Relaxed structures: BiGaO3

One point defect at a time was put into BiGaO3: O vacancy (next to 2 Ga); Ga vacancy. The perfect cell has 40 atoms. Its lattice was held, and the atoms relaxed.

BiGaO3 (P21/c), relaxed in r2SCAN:
{"group": "P2_1/c", "cell": {"a": 7.29, "b": 5.193, "c": 8.442, "beta": 116.76}, "sites": [["Bi", "4e", 0.2071, 0.2257, 0.1151], ["Ga", "4e", 0.4001, 0.7411, 0.4851], ["O", "4e", 0.1463, 0.629, 0.4668], ["O", "4e", 0.3238, 0.0816, 0.3897], ["O", "4e", 0.4813, 0.5512, 0.3363]]}

A neutral O vacancy (next to 2 Ga) in BiGaO3 (P21/c), 40-atom cell, relaxed in r2SCAN:
39
Lattice="3.6936 0 -7.5909 7.2892 -5.1931 -0.103 -7.2892 -5.1931 0.103" pbc="T T T"
Ga 8.022 -6.414 -7.545
O 9.79 -5.737 -7.526
O 2.279 -5.876 -7.378
Ga 6.533 -3.895 -7.351
Ga 0.641 -6.569 -6.959
Bi 4.614 -1.029 -6.817
Bi 4.827 -6.531 -6.744
O 1.202 -2.888 -6.679
O 1.122 -8.327 -6.493
O 6.816 -5.598 -6.334
O -0.471 -5.713 -5.756
O 6.007 -3.107 -5.448
O -1.358 -2.811 -4.979
O 4.541 -5.68 -4.724
Bi 0.802 -3.644 -4.739
O -2.906 -5.564 -4.642
Bi 0.928 -9.074 -4.477
Ga 4.87 -3.872 -4.191
O 3.06 -3.317 -4.069
O 3.038 -8.408 -3.96
Ga -0.999 -6.439 -3.981
Ga -2.484 -3.832 -3.86
Ga 6.176 -6.521 -3.748
O 0.698 -1.838 -3.554
O 0.666 -7.2 -3.534
O 6.269 -4.753 -3.072
Bi 2.973 -6.482 -2.942
O -1.083 -4.802 -2.94
Bi 3.103 -1.524 -2.911
O -2.135 -7.51 -2.84
O 5.014 -7.437 -2.587
O 3.993 -4.794 -1.131
Bi -1.282 -9.076 -0.934
O 2.803 -7.313 -0.89
Bi -1.064 -4.05 -0.807
Ga -4.256 -4.034 -0.67
O 2.946 -2.156 -0.664
O 1.09 -4.573 -0.187
O -6.044 -4.402 -0.135

A neutral O vacancy (next to 2 Ga) in BiGaO3 (P21/c), 40-atom cell, relaxed in PBEsol:
39
Lattice="3.6289 0 -7.5539 7.2649 -5.1929 -0.0523 -7.2649 -5.1929 0.0523" pbc="T T T"
Ga 7.946 -6.419 -7.514
O 9.721 -5.766 -7.462
O 2.26 -5.894 -7.379
Ga 6.485 -3.895 -7.332
Ga 0.594 -6.55 -6.989
Bi 4.583 -1.045 -6.764
Bi 4.764 -6.523 -6.691
O 1.102 -2.937 -6.732
O 1.061 -8.327 -6.541
O 6.763 -5.576 -6.272
O -0.505 -5.682 -5.77
O 5.96 -3.062 -5.346
O -1.395 -2.805 -4.986
Bi 0.744 -3.661 -4.737
O 4.486 -5.68 -4.635
O -2.918 -5.593 -4.599
Bi 0.854 -9.088 -4.49
Ga 4.813 -3.867 -4.102
Ga -1.038 -6.464 -3.983
O 3.003 -3.314 -4.039
O 2.989 -8.436 -3.902
Ga -2.502 -3.838 -3.841
Ga 6.123 -6.521 -3.692
O 0.677 -1.828 -3.569
O 0.646 -7.196 -3.532
O -1.041 -4.787 -2.975
O 6.279 -4.74 -3.043
Bi 2.907 -6.492 -2.921
Bi 3.039 -1.502 -2.896
O -2.167 -7.518 -2.783
O 4.979 -7.456 -2.511
O 3.99 -4.803 -1.145
Bi -1.24 -9.074 -0.932
O 2.747 -7.304 -0.849
Bi -1.052 -4.037 -0.829
Ga -4.214 -4.03 -0.672
O 2.871 -2.128 -0.629
O 1.094 -4.552 -0.156
O -6.027 -4.396 -0.16

A neutral Ga vacancy in BiGaO3 (P21/c), 40-atom cell, spin-polarized, relaxed in r2SCAN:
39
Lattice="3.6936 0 -7.5909 7.2892 -5.1931 -0.103 -7.2892 -5.1931 0.103" pbc="T T T"
Ga 7.955 -6.576 -7.61
O 9.655 -5.777 -7.633
Ga 0.645 -6.387 -7.218
O 2.468 -5.825 -6.958
O 1.074 -8.25 -6.88
Bi 4.826 -6.549 -6.753
Bi -2.594 -5.796 -6.758
O 1.367 -2.942 -6.739
O 6.883 -5.41 -6.528
O -0.452 -5.669 -5.879
O 6.029 -2.986 -5.17
O -1.306 -2.871 -4.966
Bi 0.876 -3.682 -4.787
Bi 0.811 -9.104 -4.702
O -2.775 -5.676 -4.594
O 4.759 -5.695 -4.586
Ga -0.947 -6.498 -4.05
Ga 4.865 -3.905 -4.025
O 3.13 -3.256 -4.025
O 3.096 -8.611 -3.906
Ga -2.39 -3.902 -3.787
Ga 6.227 -6.583 -3.662
O 0.766 -1.779 -3.702
O 0.754 -7.23 -3.642
O -0.91 -4.876 -3.002
Bi 2.861 -6.699 -2.945
O 6.502 -4.774 -2.949
Bi 3.041 -1.448 -2.831
O -2.03 -7.645 -2.48
O -2.11 -2.432 -2.379
O 3.951 -4.726 -1.493
O -3.09 -5.209 -1.123
Bi 5.863 -3.952 -1.074
O 2.737 -7.221 -0.889
Bi -1.232 -4.206 -0.788
O 2.638 -2.149 -0.73
O 1.033 -4.598 -0.318
Ga 2.788 -3.942 -0.185
O 0.424 -8.946 -0.031

A neutral Ga vacancy in BiGaO3 (P21/c), 40-atom cell, spin-polarized, relaxed in PBEsol:
39
Lattice="3.6289 0 -7.5539 7.2649 -5.1929 -0.0523 -7.2649 -5.1929 0.0523" pbc="T T T"
Ga 7.909 -6.557 -7.542
Ga 0.601 -6.389 -7.218
O 2.431 -5.86 -6.974
O 1 -8.26 -6.889
Bi -2.585 -5.727 -6.783
Bi 4.772 -6.58 -6.727
O 1.363 -2.936 -6.737
O 6.841 -5.425 -6.41
O -0.463 -5.641 -5.861
O 5.973 -2.997 -5.172
O -1.367 -2.871 -4.987
Bi 0.838 -3.679 -4.775
Bi 0.77 -9.136 -4.657
O -2.804 -5.702 -4.585
O 4.649 -5.711 -4.512
Ga -0.971 -6.505 -4.064
Ga 4.795 -3.903 -4.019
O 3.049 -3.279 -3.979
O 3.031 -8.66 -3.821
Ga -2.42 -3.915 -3.775
O 0.727 -1.754 -3.72
O 0.718 -7.237 -3.624
Ga 6.159 -6.581 -3.639
O -0.893 -4.852 -3.036
O 6.477 -4.753 -2.956
Bi 2.847 -6.714 -2.887
Bi 3.017 -1.44 -2.798
O -2.075 -7.642 -2.534
O -2.154 -2.418 -2.382
O 3.925 -4.762 -1.43
O -3.088 -5.217 -1.166
Bi 5.837 -3.941 -1.056
O 2.722 -7.237 -0.806
Bi -1.207 -4.201 -0.8
O 2.569 -2.118 -0.659
O 1.045 -4.611 -0.28
O 0.423 -8.863 -0.069
Ga 2.784 -3.922 -0.082
O 6.01 -5.782 -0.043

A neutral Ga vacancy in BiGaO3 (P21/c), 40-atom cell, spin-polarized, relaxed in HSE06:
39
Lattice="3.8523 0 -7.9095 7.2611 -5.2122 -0.2735 -7.2611 -5.2122 0.2735" pbc="T T T"
O 9.757 -5.807 -8.054
Ga 8.05 -6.609 -7.972
O 4.183 -8.982 -7.918
Ga 0.812 -6.424 -7.435
O 2.645 -5.854 -7.288
O 1.186 -8.289 -7.033
Bi 4.926 -6.485 -7.023
Bi -2.486 -5.771 -6.965
O 6.979 -5.429 -6.928
O 1.529 -2.942 -6.933
O -0.27 -5.685 -6.107
O 6.102 -2.938 -5.313
O -1.188 -2.877 -5.069
O 4.925 -5.689 -4.957
Bi 1.029 -3.599 -4.989
Bi 0.977 -9.039 -4.915
O -2.626 -5.631 -4.872
Ga -0.75 -6.407 -4.341
Ga 4.995 -3.939 -4.214
O 3.176 -8.671 -4.112
O 3.247 -3.338 -4.135
O 0.945 -7.163 -3.9
Ga 6.318 -6.616 -3.937
Ga -2.281 -3.938 -3.944
O 0.892 -1.74 -3.856
Bi 3.034 -6.776 -3.068
O -0.945 -4.995 -3.053
O 6.371 -4.848 -3.067
Bi 3.197 -1.537 -2.905
O -1.977 -2.484 -2.488
O -2.002 -7.725 -2.263
O 3.886 -4.784 -1.534
Bi 5.779 -4.019 -1.209
O 2.797 -7.295 -1.066
O -3.123 -5.232 -1.019
O 2.673 -2.188 -0.883
Bi -1.271 -4.265 -0.827
O 0.961 -4.553 -0.287
Ga 2.748 -3.967 -0.279
